Relaxed structures: BiSbTe3

One point defect at a time was put into a sheet of BiSbTe3: Sb-on-Bi antisite; Te-on-Bi antisite. The perfect cell has 35 atoms. Its lattice was held, and the atoms relaxed.

A neutral Sb-on-Bi antisite in a sheet of BiSbTe3, 35-atom cell, relaxed in PBE (VASP):
35
Lattice="-10.9254 3.7847 0 2.1851 -11.354 0 0 0 20.44" pbc="T T F"
Te -0.006 -10.091 6.483
Te -6.555 -6.308 6.47
Te -2.183 -6.307 6.476
Te -8.743 -2.522 6.476
Te -4.366 -2.519 6.483
Te 0 -2.526 6.476
Te -6.554 1.256 6.483
Sb -8.747 -5.051 8.136
Sb -4.371 -5.038 8.136
Sb 0 -5.046 8.146
Sb -8.733 2.52 8.136
Sb -2.209 -8.819 8.161
Sb -6.554 -1.288 8.161
Sb -2.163 -1.247 8.161
Te -8.727 -7.565 10.122
Te -4.381 -7.56 10.122
Te -0.003 -7.572 10.125
Te -6.558 -3.799 10.122
Te -2.186 -3.781 10.125
Te -8.737 -0.001 10.125
Te -4.37 0 10.131
Bi 0.015 -10.11 12.208
Sb -6.555 -6.308 12.207
Bi -2.188 -6.315 12.207
Bi -8.733 -2.522 12.207
Bi -4.393 -2.527 12.208
Bi -0.005 -2.517 12.207
Bi -6.548 1.283 12.208
Te -8.659 -5.092 13.927
Te -4.45 -5.094 13.927
Te -8.742 2.617 13.927
Te -2.166 -8.831 13.966
Te 0 -5.046 13.966
Te -2.194 -1.278 13.966
Te -6.565 -1.245 13.966

A neutral Te-on-Bi antisite in a sheet of BiSbTe3, 35-atom cell, spin-polarized, relaxed in PBE (VASP):
35
Lattice="-10.9254 3.7847 0 2.1851 -11.354 0 0 0 20.44" pbc="T T F"
Te -0.002 -10.093 6.504
Te -6.555 -6.308 6.483
Te -2.196 -6.297 6.492
Te -8.745 -2.538 6.492
Te -4.37 -2.521 6.504
Te 0.015 -2.519 6.492
Te -6.554 1.26 6.504
Sb -8.747 -5.047 8.138
Sb -4.367 -5.04 8.138
Sb -8.737 2.518 8.138
Sb -2.199 -8.816 8.158
Sb 0 -5.046 8.163
Sb -6.561 -1.281 8.158
Sb -2.166 -1.257 8.158
Te -0.003 -7.571 10.123
Te -2.184 -3.781 10.123
Te -8.738 -0.002 10.123
Te -4.37 0 10.115
Te -8.728 -7.572 10.153
Te -4.374 -7.558 10.153
Te -6.563 -3.794 10.153
Te -6.555 -6.308 12.082
Bi -0.007 -10.107 12.207
Bi -2.168 -6.314 12.215
Bi -8.744 -2.506 12.215
Bi -4.379 -2.51 12.207
Bi -0.013 -2.535 12.215
Bi -6.539 1.263 12.207
Te -8.664 -5.094 13.879
Te -4.45 -5.088 13.879
Te -8.737 2.613 13.879
Te -2.178 -8.826 13.971
Te 0 -5.046 13.995
Te -6.564 -1.258 13.971
Te -2.184 -1.271 13.971
